Relaxed structures: GaSn

Films of GaSn with (10-10) faces were cut to different thicknesses. Each has the bulk's composition, and bare surfaces. The in-plane lattice was held at the bulk's, and all atoms relaxed.

GaSn (P63/mmc), relaxed in PBE (GPAW):
{"group": "P6_3/mmc", "cell": {"a": 4.366, "c": 6.035}, "sites": [["Ga", "2a", 0, 0, 0], ["Sn", "2c", "1/3", "2/3", 0.25]]}

The (10-10) surface of GaSn (P63/mmc), 3.8 Å film, relaxed in PBE (GPAW):
4
Lattice="4.3661 0 0 0 6.0352 0 0 0 15.5468" pbc="T T F"
Sn 0 1.509 6.726
Ga 2.183 0 7.773
Ga 2.183 3.018 7.773
Sn 0 4.526 8.82

The (10-10) surface of GaSn (P63/mmc), 7.6 Å film, relaxed in PBE (GPAW):
8
Lattice="4.3661 0 0 0 6.0352 0 0 0 19.3669" pbc="T T F"
Sn 0 1.509 7.084
Ga 2.183 3.239 7.464
Ga 2.183 5.813 7.464
Sn 0 4.526 9.411
Sn 2.183 1.509 9.955
Ga 0 0.222 11.903
Ga 0 2.796 11.903
Sn 2.183 4.526 12.283

The (10-10) surface of GaSn (P63/mmc), 11.5 Å film, relaxed in PBE (GPAW):
12
Lattice="4.3661 0 0 0 6.0352 0 0 0 23.187" pbc="T T F"
Sn 0 1.509 7.118
Ga 2.183 3.223 7.522
Ga 2.183 5.83 7.522
Sn 0 4.526 9.15
Sn 2.183 1.509 10.106
Ga 0 0 11.594
Ga 0 3.018 11.594
Sn 2.183 4.526 13.081
Sn 0 1.509 14.037
Ga 2.183 0.205 15.665
Ga 2.183 2.813 15.665
Sn 0 4.526 16.069

The (10-10) surface of GaSn (P63/mmc), 15.3 Å film, relaxed in PBE (GPAW):
16
Lattice="4.3661 0 0 0 6.0352 0 0 0 27.0071" pbc="T T F"
Sn 0 1.509 7.028
Ga 2.183 3.236 7.534
Ga 2.183 5.816 7.534
Sn 0 4.526 9.239
Sn 2.183 1.509 10.007
Ga 0 0.087 11.693
Ga 0 2.931 11.693
Sn 2.183 4.526 12.778
Sn 0 1.509 14.229
Ga 2.183 3.104 15.314
Ga 2.183 5.949 15.314
Sn 0 4.526 17
Sn 2.183 1.509 17.768
Ga 0 0.219 19.473
Ga 0 2.799 19.473
Sn 2.183 4.526 19.979
